Orthorhombic TiMn2NbO8 from first principles

This crystal was derived from TiV2NbO8 (Cmmm; itself made from VO2 by substitution) by replacing V by Mn.

How was it computed?
The geometry is from r2SCAN (500 eV cutoff) under symmetry constraints. Values from PBEsol and the machine-learned potential PET-OMat-S follow a separate relaxation.

Computing times, on virtual CPUs of a shared Intel Xeon (Granite Rapids) server
Method | k-points | One run
r2SCAN | 7×7×5 | 3.3 min on 2 CPUs
PBEsol | 7×7×5 | 89 s on 2 CPUs
r2SCAN (second run) | 7×7×5 | 3.8 min on 1 CPU
HSEsol | 4×4×3 | 78 s on 6 CPUs
PET-OMat-S | n/a | under 1 s on 1 CPU
One run is the wall time to compute the 12-atom cell from scratch, at fixed geometry with those k-points, plus any analysis of its bands, orbitals and charges, which differs between methods.

A machine-learned potential finds that this structure, once disturbed, distorts and gains at least 13 meV per atom. r2SCAN tends to overstate a metal's moments. The formation energy's elemental references include antiferromagnetic fcc Mn. Bulk TiMn2NbO8 was computed with parallel spins. At its relaxed geometry under PBEsol, the lower of two antiparallel starts ends about 70 meV per magnetic atom lower, so the moment, gap and stability given are not the ground state's.

Where are the atoms?
The crystal is orthorhombic (Cmmm). Its primitive cell in POSCAR format:
TiMn2NbO8
1.0
-3.2816 0 3.2254
-3.2816 0 -3.2254
0 -5.8891 0
O Ti Mn Nb
8 1 2 1
Direct
0.6914 0.3086 0
0.3086 0.6914 0
0.8033 0.8033 0.2474
0.1967 0.1967 0.2474
0.6894 0.3106 0.5
0.3106 0.6894 0.5
0.8033 0.8033 0.7526
0.1967 0.1967 0.7526
0 0 0
0.5 0.5 0.2455
0.5 0.5 0.7545
0 0 0.5

What does the calculation predict?
Method | Formation energy (eV/atom) | Spin moment per atom (μB) | Volume per atom (Å³) | Bulk modulus (GPa)
r2SCAN | −2.589 | 0.58 | 10.39 | n/a
PBEsol | −2.344 | 0.51 | 10.11 | n/a
PET-OMat-S | n/a | n/a | 11.01 | 182

It has no band gap in r2SCAN, and the states at the Fermi level are mainly Mn d and O p.

What is known of its stability?
At 0 K, PET-OMat-S finds it unstable, with imaginary vibration at the zone centre (down to 230i cm⁻¹).